Computed properties of FeAlH6 (R-3)

This crystal was derived from CrAlF6 (R-3) by replacing F by H, then replacing Cr by Fe.

How was it computed?
Our DFT code relaxed the cell in PBEsol, with our DFT code's soft PAW datasets, plane waves to 420 eV, Gaussian smearing of 0.1 eV. A copy was also relaxed with the machine-learned potential PET-OMat-S and r2SCAN (our DFT code).

Computing times, on virtual CPUs of a shared AMD EPYC server
Method | k-points | One run
PBEsol (our DFT code) | 10×10×10 | 32 s on 1 CPU
r2SCAN (our DFT code) | 10×10×10 | 45 s on 1 CPU
HSE06 (our DFT code) | 10×10×10 | 66 s on 6 CPUs
HSE03 (our DFT code) | 10×10×10 | 62 s on 6 CPUs
RPA@PBEsol (VASP) | n/a | not given
PET-OMat-S | n/a | under 1 s on 1 CPU
PBEsol+DMFT (w2dynamics) | 12×12×12 | not given
One run is the wall time to compute the 8-atom cell from scratch, at fixed geometry with those k-points, plus any analysis of its bands, orbitals and charges, which differs between methods. The RPA's time for a cell covers about twenty starts of its program, on the primitive cell and several k-meshes, which count as one run. DMFT's k-points and times are for primitive cells, which can have fewer atoms, and one run covers its bands and all the iterations of its loop.

A machine-learned potential finds that this structure, once disturbed, distorts and gains at least 167 meV per atom. Bulk FeAlH6 was computed with parallel spins. At its relaxed geometry under PBEsol, the lower of two antiparallel starts ends within 15 meV per magnetic atom, so the true order is left open.

Where are the atoms?
The crystal is trigonal (R-3). Its primitive cell in POSCAR format:
FeAlH6
1.0
2.079 1.2003 3.5031
-2.079 1.2003 3.5031
0 -2.4006 3.5031
H Al Fe
6 1 1
Direct
0.5478 0.9129 0.2647
0.4522 0.0871 0.7353
0.9129 0.2647 0.5478
0.0871 0.7353 0.4522
0.2647 0.5478 0.9129
0.7353 0.4522 0.0871
0 0 0
0.5 0.5 0.5

What does the calculation predict?
Property | PBEsol | PET-OMat-S | r2SCAN
Band gap (eV) | 0.00 | n/a | 0.78
Formation energy (eV/atom) | 0.148 | 0.180 | 0.172
Spin moment per atom (μB) | 0.12 | n/a | 0.12
Volume per atom (Å³) | 6.56 | 7.07 | 7.24

It has no band gap in PBEsol, and the states at the Fermi level are mainly Fe d. Dynamical mean-field theory (PBEsol+DMFT in w2dynamics; U = 6.6 eV and J = 0.82 eV on Fe d) describes the paramagnet at 600 K. Such results depend on U and J, and a gap is typically 0.6 eV off. The paramagnet is an insulator, whose states are 86% Fe d just below the gap and 94% just above. It has a gap of about 0.4 eV and unscreened d moments of up to 1.2 μB.

What is known of its stability?
At 0 K, PBEsol finds it unstable, with imaginary vibration at the zone centre (down to 175i cm⁻¹), though r2SCAN finds no imaginary vibration at the zone centre. In PBEsol it is unstable against its elements. The RPA's numerical error is about 5 meV per atom in a crystal with a clear gap and 15 in one without (40 in a magnetic metal), or at times three times that, so it doesn't resolve smaller differences. Its formation energies count from magnetic elements whose own energies can be 0.1 to 0.2 eV per atom off. In RPA@PBEsol (VASP), at the PBEsol geometry and so with some strain energy, this crystal's formation energy from the elements is 0.257 eV/atom.